Relaxed structures: SiGe

One point defect at a time was put into SiGe: Ge vacancy; Si-on-Ge antisite; Si interstitial. The perfect cell has 48 atoms. Its lattice was held, and the atoms relaxed.

A neutral Ge vacancy in SiGe (P63mc), 48-atom cell, spin-polarized, relaxed in PBE (GPAW):
{"group": "R3", "cell": {"a": 13.692, "c": 19.58}, "sites": [["Ge", "3a", 0, 0, 0.3344], ["Ge", "3a", 0, 0, 0.6646], ["Ge", "9b", 0.0001, 0.8317, 0.4998], ["Ge", "9b", 0.0004, 0.3346, 0.8338], ["Ge", "9b", 0.0006, 0.8363, 0.8365], ["Ge", "9b", 0.0109, 0.506, 0.6661], ["Ge", "9b", 0.161, 0.1603, 0.1654], ["Ge", "9b", 0.1659, 0.8325, 0.3343], ["Ge", "9b", 0.1713, 0.828, 0.6675], ["Si", "3a", 0, 0, 0.1061], ["Si", "3a", 0, 0, 0.4591], ["Si", "3a", 0, 0, 0.7883], ["Si", "9b", 0.0003, 0.3334, 0.6256], ["Si", "9b", 0.0025, 0.5022, 0.7911], ["Si", "9b", 0.0031, 0.8309, 0.6243], ["Si", "9b", 0.1357, 0.1355, 0.962], ["Si", "9b", 0.1657, 0.6695, 0.9574], ["Si", "9b", 0.1666, 0.8327, 0.7929], ["Si", "9b", 0.1675, 0.3355, 0.4593]]}

A neutral Si-on-Ge antisite in SiGe (P63mc), 48-atom cell, relaxed in PBE (GPAW):
{"group": "R3", "cell": {"a": 13.692, "c": 19.58}, "sites": [["Ge", "3a", 0, 0, 0.3335], ["Ge", "3a", 0, 0, 0.6666], ["Ge", "9b", 0, 0.5002, 0.0001], ["Ge", "9b", 0.0001, 0.8333, 0.5001], ["Ge", "9b", 0.0002, 0.3334, 0.1669], ["Ge", "9b", 0.0008, 0.5003, 0.6666], ["Ge", "9b", 0.1662, 0.1661, 0.8339], ["Ge", "9b", 0.1663, 0.1663, 0.1663], ["Ge", "9b", 0.1671, 0.3342, 0.667], ["Si", "3a", 0, 0, 0], ["Si", "3a", 0, 0, 0.1226], ["Si", "3a", 0, 0, 0.4583], ["Si", "3a", 0, 0, 0.7913], ["Si", "9b", 0.0002, 0.3335, 0.2916], ["Si", "9b", 0.0003, 0.5001, 0.4585], ["Si", "9b", 0.0004, 0.8331, 0.6248], ["Si", "9b", 0.1636, 0.1636, 0.959], ["Si", "9b", 0.1666, 0.8333, 0.1247], ["Si", "9b", 0.1667, 0.8332, 0.4583], ["Si", "9b", 0.1667, 0.667, 0.9579]]}

A neutral Si interstitial in SiGe (P63mc), 48-atom cell, relaxed in PBE (GPAW):
49
Lattice="-3.9526 -6.8461 6.5267 7.9052 0 6.5267 -3.9526 6.8461 6.5267" pbc="T T T"
Ge 1.981 1.09 3.233
Si 0.024 -2.335 5.709
Si -1.965 1.102 5.669
Si 1.947 1.095 5.672
Ge -1.936 -1.164 6.495
Ge 1.979 -1.174 6.515
Ge -3.933 2.236 6.502
Ge 3.933 2.204 6.487
Ge -0.008 2.251 6.497
Ge -1.988 5.661 6.502
Si -3.949 -4.608 8.943
Si 6.01 -1.167 8.937
Si -2.052 -1.136 8.916
Si -0.006 2.242 8.944
Si 3.96 2.243 8.943
Si -3.958 2.253 8.948
Si 0.038 -4.643 8.977
Si 1.973 -1.16 8.959
Si -1.958 5.658 8.95
Ge -0.076 -2.282 9.721
Ge 4.018 -2.288 9.727
Ge 3.951 4.524 9.75
Ge -3.977 -2.327 9.751
Ge -5.924 1.108 9.78
Ge -1.989 1.119 9.773
Ge 1.972 1.12 9.769
Ge 5.935 1.104 9.759
Ge -3.916 4.521 9.794
Ge 0.002 4.509 9.785
Ge 1.969 -3.522 11.077
Si 1.975 -5.865 12.159
Si -3.981 -2.322 12.189
Si -0.021 -2.294 12.21
Si 3.971 -2.298 12.217
Si -5.903 1.093 12.219
Si -1.977 1.084 12.21
Si 1.98 1.143 12.217
Si -0.018 4.501 12.227
Si 3.97 4.497 12.187
Ge 3.965 -4.645 13.021
Ge -2.027 -1.188 13.029
Ge 1.975 -1.122 13.045
Ge -0.019 2.23 13.049
Ge 1.988 5.569 13.044
Ge -3.931 2.229 13.052
Si -1.99 -1.213 15.456
Si 1.968 -1.165 15.485
Si -0.032 2.201 15.507
Si -1.973 1.013 16.284
